Relaxed structures: NiBi2

Films of NiBi2 with (001) faces were cut to different thicknesses. Each has the bulk's composition, and bare surfaces. The in-plane lattice was held at the bulk's, and all atoms relaxed.

The (001) surface of NiBi2 (C2/m), 5.5 Å film, relaxed in PBE (Quantum ESPRESSO):
6
Lattice="4.0984 0 0 -2.0492 6.5196 0 0 0 16.4828" pbc="T T F"
Bi 0 2.946 6.577
Bi 0 6.116 7.041
Ni 2.049 4.42 7.492
Ni 0 4.164 8.991
Bi 2.049 2.469 9.441
Bi 2.049 5.639 9.906

The (001) surface of NiBi2 (C2/m), 10.9 Å film, relaxed in PBE (Quantum ESPRESSO):
12
Lattice="4.0984 0 0 -2.0492 6.5196 0 0 0 21.9432" pbc="T T F"
Bi 0 3.132 6.601
Bi 0 6.251 6.969
Ni 2.049 4.61 7.597
Ni 0 4.354 9.108
Bi 2.049 2.44 9.185
Bi 2.049 5.896 10.061
Bi 0 3.72 11.882
Bi 2.049 0.657 12.758
Ni 2.049 5.263 12.835
Ni 0 5.007 14.346
Bi 2.049 3.365 14.974
Bi 2.049 6.485 15.342

The (001) surface of NiBi2 (C2/m), 16.4 Å film, relaxed in PBE (Quantum ESPRESSO):
18
Lattice="4.0984 0 0 -2.0492 6.5196 0 0 0 27.4035" pbc="T T F"
Bi 0 3.047 6.592
Bi 0 6.162 6.963
Ni 2.049 4.512 7.569
Ni 0 4.282 9.109
Bi 2.049 2.398 9.231
Bi 2.049 5.899 9.94
Bi 0 3.854 11.906
Bi 2.049 0.71 12.64
Ni 2.049 5.418 12.906
Ni 0 5.232 14.497
Bi 2.049 3.42 14.764
Bi 0 0.275 15.498
Bi 0 4.751 17.464
Bi 2.049 1.732 18.172
Ni 2.049 6.367 18.295
Ni 0 6.138 19.834
Bi 2.049 4.487 20.441
Bi 0 1.083 20.812

The (001) surface of NiBi2 (C2/m), 21.8 Å film, relaxed in PBE (Quantum ESPRESSO):
24
Lattice="4.0984 0 0 -2.0492 6.5196 0 0 0 32.8638" pbc="T T F"
Bi 0 2.996 6.579
Bi 0 6.114 6.93
Ni 2.049 4.467 7.548
Ni 0 4.251 9.094
Bi 2.049 2.365 9.215
Bi 2.049 5.858 9.918
Bi 0 3.855 11.887
Bi 2.049 0.705 12.643
Ni 2.049 5.415 12.884
Ni 0 5.211 14.501
Bi 2.049 3.399 14.779
Bi 0 0.301 15.431
Bi 0 4.861 17.433
Bi 2.049 1.763 18.084
Ni 2.049 6.471 18.363
Ni 0 6.267 19.98
Bi 2.049 4.457 20.221
Bi 0 1.307 20.977
Bi 0 5.824 22.946
Bi 2.049 2.798 23.649
Ni 0 0.911 23.77
Ni 2.049 0.695 25.316
Bi 2.049 5.568 25.933
Bi 0 2.166 26.285
